Relaxed structures: S

Shear strain was applied to pure S between [1-100] and [11-20]. The strain is the decrease of the right angle between them, in hundredths of a radian. Only the atoms relaxed in the strained cells.

S (P3221), +1.2% shear strain between [1-100] and [11-20], relaxed in HSE06+D3 (VASP):
9
Lattice="6.9745 4.0545 0 -6.9264 3.9711 0 0 0 4.3216" pbc="T T T"
S -3.052 3.654 0.371
S 1.659 3.543 1.075
S -0.723 0.422 1.435
S -2.207 4.825 1.811
S 2.259 4.856 2.515
S -6.199 4.392 2.876
S -1.616 3.51 3.252
S 3.096 3.682 3.956
S 0.05 7.19 4.316

S (P3221), +1.2% shear strain between [1-100] and [11-20], relaxed in rVV10 (our DFT code):
9
Lattice="6.5296 3.7959 0 -6.4845 3.7178 0 0 0 4.4302" pbc="T T T"
S 0.048 6.649 0.001
S -2.941 3.422 0.419
S 1.515 3.238 1.057
S -0.745 0.432 1.478
S -2.029 4.594 1.894
S 2.071 4.614 2.533
S -5.731 4.151 2.955
S -1.474 3.223 3.372
S 2.983 3.449 4.012

S (P3221), +1.2% shear strain between [1-100] and [11-20], relaxed in r2SCAN+D3(BJ) (our DFT code):
9
Lattice="6.5628 3.8152 0 -6.5175 3.7367 0 0 0 4.3666" pbc="T T T"
S 0.048 6.702 0.001
S -2.949 3.475 0.419
S 1.557 3.242 1.036
S -0.732 0.424 1.457
S -2.014 4.595 1.872
S 2.054 4.613 2.491
S -5.778 4.162 2.912
S -1.515 3.229 3.329
S 2.992 3.502 3.948

S (P3221), +2.4% shear strain between [1-100] and [11-20], relaxed in HSE06+D3 (VASP):
9
Lattice="6.9986 4.0963 0 -6.9023 3.9294 0 0 0 4.3216" pbc="T T T"
S -3.032 3.643 0.37
S 1.684 3.56 1.076
S -0.723 0.418 1.435
S -2.184 4.814 1.809
S 2.29 4.871 2.516
S -6.175 4.347 2.876
S -1.597 3.497 3.251
S 3.122 3.694 3.958
S 0.098 7.187 4.316

S (P3221), +2.4% shear strain between [1-100] and [11-20], relaxed in rVV10 (our DFT code):
9
Lattice="6.5521 3.8349 0 -6.462 3.6788 0 0 0 4.4302" pbc="T T T"
S 0.095 6.649 0.002
S -2.921 3.411 0.421
S 1.536 3.246 1.055
S -0.742 0.432 1.479
S -2.006 4.584 1.893
S 2.091 4.623 2.53
S -5.705 4.112 2.956
S -1.455 3.213 3.372
S 3.005 3.464 4.012

S (P3221), +2.4% shear strain between [1-100] and [11-20], relaxed in r2SCAN+D3(BJ) (our DFT code):
9
Lattice="6.5854 3.8544 0 -6.4948 3.6975 0 0 0 4.3666" pbc="T T T"
S 0.097 6.703 0.001
S -2.929 3.465 0.421
S 1.578 3.25 1.035
S -0.728 0.424 1.457
S -1.99 4.585 1.873
S 2.074 4.622 2.489
S -5.751 4.123 2.913
S -1.495 3.218 3.33
S 3.013 3.515 3.948

S (P3221), +2.4% shear strain between [1-100] and [11-20], relaxed in LDA (CP2K):
9
Lattice="6.2252 3.6436 0 -6.1395 3.4952 0 0 0 4.3372" pbc="T T T"
S -2.808 3.234 0.406
S 1.424 3.067 1.048
S -0.732 0.427 1.441
S -1.9 4.393 1.846
S 1.992 4.42 2.491
S -5.386 3.927 2.887
S -1.361 3.036 3.294
S 2.879 3.265 3.943
S 0.095 6.282 4.331

S (P3221), +3.6% shear strain between [1-100] and [11-20], relaxed in HSE06+D3 (VASP):
9
Lattice="7.0227 4.138 0 -6.8782 3.8877 0 0 0 4.3216" pbc="T T T"
S 0.147 7.187 0.009
S -3.014 3.635 0.41
S 1.737 3.538 1.023
S -0.721 0.419 1.45
S -2.142 4.79 1.848
S 2.258 4.887 2.462
S -6.147 4.306 2.891
S -1.582 3.462 3.29
S 3.163 3.767 3.905

S (P3221), +3.6% shear strain between [1-100] and [11-20], relaxed in rVV10 (our DFT code):
9
Lattice="6.5747 3.874 0 -6.4394 3.6397 0 0 0 4.4302" pbc="T T T"
S 0.144 6.649 0.002
S -2.901 3.401 0.424
S 1.556 3.253 1.053
S -0.738 0.432 1.48
S -1.982 4.574 1.895
S 2.112 4.632 2.527
S -5.678 4.074 2.956
S -1.436 3.202 3.374
S 3.026 3.478 4.011

S (P3221), +3.6% shear strain between [1-100] and [11-20], relaxed in r2SCAN+D3(BJ) (our DFT code):
9
Lattice="6.6081 3.8937 0 -6.4722 3.6582 0 0 0 4.3666" pbc="T T T"
S 0.145 6.703 0.001
S -2.909 3.455 0.424
S 1.598 3.257 1.032
S -0.725 0.424 1.457
S -1.965 4.574 1.874
S 2.095 4.631 2.486
S -5.725 4.085 2.912
S -1.477 3.207 3.332
S 3.034 3.529 3.947
